Relaxed structures: Hf4CuAg3Ge8

In Hf4CuAg3Ge8, every Ag atom was replaced by Ni or Au. Each began in the structure of Hf4CuAg3Ge8, and the atoms and the lattice relaxed within its symmetry.

Hf4CuNi3Ge8 (I-42m), relaxed in PBEsol (GPAW):
{"group": "I-42m", "cell": {"a": 5.356, "c": 17.42}, "sites": [["Cu", "2b", 0, 0, 0.5], ["Ge", "4d", 0, 0.5, 0.25], ["Ge", "4e", 0, 0, 0.2498], ["Ge", "8i", 0.2468, 0.2468, 0.9154], ["Hf", "8i", 0.2492, 0.2492, 0.6275], ["Ni", "2a", 0, 0, 0], ["Ni", "4c", 0, 0.5, 0]]}

Hf4CuAu3Ge8 (I-42m), relaxed in PBEsol (GPAW):
{"group": "I-42m", "cell": {"a": 5.459, "c": 18.403}, "sites": [["Au", "2a", 0, 0, 0], ["Au", "4c", 0, 0.5, 0], ["Cu", "2b", 0, 0, 0.5], ["Ge", "4d", 0, 0.5, 0.25], ["Ge", "4e", 0, 0, 0.2501], ["Ge", "8i", 0.2422, 0.2422, 0.3981], ["Hf", "8i", 0.2468, 0.2468, 0.1348]]}

Hf4CuNi3Ge8 (I-42m), held on the lattice of Hf4CuAg3Ge8, relaxed in r2SCAN (VASP):
{"group": "I-42m", "cell": {"a": 5.401, "c": 18.947}, "sites": [["Cu", "2b", 0, 0, 0.5], ["Ge", "4d", 0, 0.5, 0.25], ["Ge", "4e", 0, 0, 0.25], ["Ge", "8i", 0.2457, 0.2457, 0.9213], ["Hf", "8i", 0.2491, 0.2491, 0.6314], ["Ni", "2a", 0, 0, 0], ["Ni", "4c", 0, 0.5, 0]]}

Hf4CuNi3Ge8 (I-42m), held on the lattice of Hf4CuAg3Ge8, relaxed in PBEsol (GPAW):
{"group": "I-42m", "cell": {"a": 5.401, "c": 18.618}, "sites": [["Cu", "2b", 0, 0, 0.5], ["Ge", "4d", 0, 0.5, 0.25], ["Ge", "4e", 0, 0, 0.2499], ["Ge", "8i", 0.246, 0.246, 0.9195], ["Hf", "8i", 0.2488, 0.2488, 0.6299], ["Ni", "2a", 0, 0, 0], ["Ni", "4c", 0, 0.5, 0]]}
